Crystal record: In2B4PSb5 (P3m1)

In2B4PSb5 was built from In2Ga4PSb5 (P3m1; itself made from GaSb by substitution) by replacing Ga by B.

How was it computed?
Structure relaxed by r2SCAN in the program VASP. Relaxed separately: PBEsol (VASP) and the machine-learned potential PET-MAD-S 1.6.

Computing times, on virtual CPUs of a shared Intel Xeon server
Method | k-points | One run
r2SCAN (VASP) | 9×9×2 | 6.3 min on 2 CPUs
PBEsol (VASP) | 9×9×2 | 3.5 min on 1 CPU
HSE06 (VASP) | 5×5×1 | 4.9 min on 16 CPUs
PET-MAD-S 1.6 | n/a | under 1 s on 1 CPU
One run is the wall time to compute the 12-atom cell from scratch, at fixed geometry with those k-points, plus any analysis of its bands, orbitals and charges, which differs between methods.

An atom moved by 1.1 Å as the cell relaxed, so its bonds may not be those that it was built with. The cell's proportions changed by 41% as it relaxed. A machine-learned potential finds that this structure, once disturbed, distorts and gains at least 12 meV per atom. The formation energy's elemental references include orthorhombic P. Optical values are for the mean permittivity over polarisations, from direct transitions, broadened by 0.1 eV or more, and lack excitons, local fields and phonons. They have a k-mesh of their own (12×12×4), which can leave them a few per cent off. Free electrons have Gaussian fillings of 0.2 eV here, and an assumed damping of 0.1 eV. In tests on known metals, the reflectance of orange or red light was typically 5 points off, but up to 30 in coloured ones such as copper and gold.

What does the calculation predict?
Method | Formation energy (eV/atom) | Volume per atom (Å³) | Reflectance at 589 nm (%) | Refractive index at 589 nm
r2SCAN | 0.306 | 22.19 | 36.5 | 2.50
PBEsol | 0.336 | 21.04 | 38.4 | 2.60
PET-MAD-S 1.6 | 0.289 | 22.04 | n/a | n/a

It has no band gap in r2SCAN.

What is known of its stability?
At 0 K, PET-MAD-S 1.6 finds a vibration that is very soft or unstable. In r2SCAN it is unstable against its elements.

Where are the atoms?
The crystal is trigonal (P3m1). Its primitive cell in POSCAR format:
In2B4PSb5
1.0
3.4811 0 0
-1.7405 3.0147 0
0 0 25.3739
P B In Sb
1 4 2 5
Direct
0.3333 0.6667 0.4903
0.6667 0.3333 0.1504
0.3333 0.6667 0.0264
0.6667 0.3333 0.5128
0.3333 0.6667 0.6403
0.3333 0.6667 0.3836
0.6667 0.3333 0.8694
0.6667 0.3333 0.2385
0.3333 0.6667 0.1151
0.6667 0.3333 0.6049
0.6667 0.3333 0.9897
0.3333 0.6667 0.7283